Relaxed structures: Zr2TiVC4

Films of Zr2TiVC4 with (11-20) faces were cut to different thicknesses. Each has the bulk's composition, and bare surfaces. The in-plane lattice was held at the bulk's, and all atoms relaxed.

Zr2TiVC4 (R3m), relaxed in PBEsol:
{"group": "R3m", "cell": {"a": 3.152, "c": 30.643}, "sites": [["C", "3a", 0, 0, 0.252], ["C", "3a", 0, 0, 0.5063], ["C", "3a", 0, 0, 0.7492], ["C", "3a", 0, 0, 0.9922], ["Ti", "3a", 0, 0, 0.8793], ["V", "3a", 0, 0, 0.6219], ["Zr", "3a", 0, 0, 0.128], ["Zr", "3a", 0, 0, 0.3709]]}

The (11-20) surface of Zr2TiVC4 (R3m), 4.7 Å film, relaxed in r2SCAN:
24
Lattice="10.4633 0.0004 0 -0.9655 5.4192 0 0 0 16.152" pbc="T T F"
Zr 9.162 0.653 6.497
Zr 6.101 2.006 6.497
C -0.179 2.998 6.504
C 7.164 4.076 6.451
C 4.069 5.252 6.509
C 2.213 1.267 6.614
Ti 3.191 3.392 6.672
V 0.534 4.784 6.811
C 0.086 0.088 8.076
Ti 3.751 0.627 8.076
C 7.632 1.345 8.076
V 1.03 2.041 8.076
C 4.64 2.624 8.076
Zr 8.622 3.404 8.076
C 1.877 4.051 8.076
Zr 5.646 4.71 8.076
V 0.534 4.784 9.341
C 2.213 1.267 9.538
Ti 3.191 3.392 9.48
C -0.179 2.998 9.648
C 4.069 5.252 9.643
Zr 9.162 0.653 9.655
Zr 6.101 2.006 9.655
C 7.164 4.076 9.701

The (11-20) surface of Zr2TiVC4 (R3m), 4.7 Å film, relaxed in PBEsol:
24
Lattice="10.3752 0 0 -0.9576 5.3748 0 0 0 16.152" pbc="T T F"
Zr 9.09 0.684 6.513
Zr 6.053 1.978 6.509
C -0.172 2.932 6.532
C 7.097 4.05 6.458
C 4.028 5.221 6.519
C 2.208 1.248 6.597
Ti 3.161 3.337 6.681
V 0.532 4.755 6.809
C 0.1 0.092 8.076
Ti 3.723 0.612 8.076
C 7.567 1.34 8.076
V 0.994 2.049 8.076
C 4.597 2.6 8.076
Zr 8.543 3.393 8.076
C 1.856 4.02 8.076
Zr 5.6 4.668 8.076
V 0.532 4.755 9.343
Ti 3.161 3.337 9.471
Zr 9.09 0.684 9.639
C 2.208 1.248 9.555
Zr 6.053 1.978 9.643
C -0.172 2.932 9.62
C 4.028 5.221 9.633
C 7.097 4.05 9.694

The (11-20) surface of Zr2TiVC4 (R3m), 6.3 Å film, relaxed in r2SCAN:
32
Lattice="10.4633 0.0004 0 -0.9655 5.4192 0 0 0 17.728" pbc="T T F"
Zr 9.138 0.617 6.45
Zr 6.1 2.01 6.464
C 7.163 4.068 6.451
C -0.156 2.95 6.589
C 4.055 5.306 6.583
C 2.231 1.225 6.685
Ti 3.193 3.455 6.743
V 0.541 4.765 6.956
C 7.632 1.343 7.875
V 0.993 2.045 7.863
C 4.652 2.654 7.928
C 0.098 0.065 8.01
Ti 3.752 0.664 7.99
Zr 8.613 3.398 7.992
Zr 5.66 4.716 7.962
C 1.856 4.075 8.136
C 2.338 1.365 9.592
Zr 9.095 0.689 9.736
C -0.385 2.775 9.718
Ti 3.27 3.373 9.738
Zr 6.142 2.006 9.766
C 4.169 5.364 9.8
C 7.149 4.053 9.853
V 0.51 4.755 9.865
V 1.024 2.056 10.772
Ti 3.676 0.745 10.985
C 1.749 3.935 11.043
C 0.327 0.24 11.139
C 4.537 2.596 11.145
C 7.646 1.358 11.277
Zr 8.655 3.327 11.278
Zr 5.617 4.719 11.264

The (11-20) surface of Zr2TiVC4 (R3m), 6.3 Å film, relaxed in PBEsol:
32
Lattice="10.3752 0 0 -0.9576 5.3748 0 0 0 17.728" pbc="T T F"
Zr 9.074 0.637 6.475
Zr 6.045 1.987 6.48
C 7.1 4.036 6.456
C -0.164 2.924 6.597
C 4.018 5.256 6.589
C 2.222 1.224 6.699
Ti 3.158 3.398 6.754
V 0.54 4.734 6.959
C 7.564 1.337 7.898
V 0.979 2.036 7.914
C 0.105 0.067 8.04
Ti 3.728 0.644 8.017
C 4.61 2.626 7.954
Zr 8.535 3.38 8.007
Zr 5.614 4.674 7.98
C 1.838 4.037 8.155
C 2.317 1.35 9.573
Zr 9.013 0.693 9.721
Zr 6.092 1.986 9.748
C -0.374 2.755 9.688
Ti 3.249 3.332 9.711
C 7.085 4.024 9.83
V 0.501 4.724 9.814
C 4.132 5.314 9.774
V 1.019 2.047 10.769
Ti 3.637 0.711 10.974
C 1.743 3.912 11.029
C 0.315 0.236 11.132
C 4.497 2.569 11.139
Zr 5.567 4.674 11.248
C 7.579 1.349 11.272
Zr 8.595 3.324 11.253

The (11-20) surface of Zr2TiVC4 (R3m), 7.9 Å film, relaxed in r2SCAN:
40
Lattice="10.4633 0.0004 0 -0.9655 5.4192 0 0 0 19.304" pbc="T T F"
Zr 9.201 0.597 6.443
Zr 6.07 2.006 6.424
C 7.185 4.082 6.384
C 3.997 5.285 6.526
C -0.066 2.997 6.552
C 2.17 1.237 6.676
Ti 3.13 3.445 6.734
V 0.564 4.788 6.954
C 7.626 1.343 7.835
C 4.629 2.651 7.946
Zr 8.626 3.373 7.979
Zr 5.644 4.719 7.965
C 0.125 0.044 8.08
Ti 3.751 0.674 8.085
V 1.018 2.037 8.093
C 1.861 4.079 8.197
Zr 9.12 0.691 9.652
C 2.319 1.373 9.652
Zr 6.123 2.009 9.652
C -0.336 2.754 9.652
Ti 3.226 3.375 9.652
C 7.137 4.047 9.652
V 0.514 4.753 9.652
C 4.153 5.384 9.652
C 1.861 4.079 11.107
C 0.125 0.044 11.224
Ti 3.751 0.674 11.219
V 1.018 2.037 11.211
Zr 8.626 3.373 11.325
Zr 5.644 4.719 11.339
C 4.629 2.651 11.358
C 7.626 1.343 11.469
V 0.564 4.788 12.35
C 2.17 1.237 12.628
Ti 3.13 3.445 12.57
C -0.066 2.997 12.752
C 3.997 5.285 12.778
Zr 9.201 0.597 12.861
Zr 6.07 2.006 12.88
C 7.185 4.082 12.92

The (11-20) surface of Zr2TiVC4 (R3m), 7.9 Å film, relaxed in PBEsol:
40
Lattice="10.3752 0 0 -0.9576 5.3748 0 0 0 19.304" pbc="T T F"
Zr 6.017 1.986 6.45
C 7.122 4.05 6.407
Zr 9.138 0.626 6.474
C 3.955 5.242 6.542
C -0.061 2.949 6.579
C 2.163 1.237 6.682
Ti 3.088 3.382 6.754
V 0.566 4.754 6.958
C 7.561 1.335 7.862
C 4.584 2.624 7.969
Zr 8.552 3.36 7.996
Zr 5.594 4.677 7.978
C 0.128 0.053 8.097
Ti 3.719 0.655 8.107
V 1 2.029 8.141
C 1.844 4.041 8.214
Zr 9.025 0.695 9.652
C 2.301 1.352 9.652
Zr 6.077 1.988 9.652
C -0.322 2.735 9.652
Ti 3.217 3.332 9.652
C 7.074 4.02 9.652
V 0.508 4.728 9.652
C 4.116 5.33 9.652
C 1.844 4.041 11.09
C 0.128 0.053 11.207
Ti 3.719 0.655 11.197
V 1 2.029 11.163
C 4.584 2.624 11.335
Zr 8.552 3.36 11.308
Zr 5.594 4.677 11.326
C 7.561 1.335 11.442
V 0.566 4.754 12.346
C 2.163 1.237 12.622
Ti 3.088 3.382 12.55
C -0.061 2.949 12.725
Zr 9.138 0.626 12.83
C 3.955 5.242 12.762
Zr 6.017 1.986 12.854
C 7.122 4.05 12.897
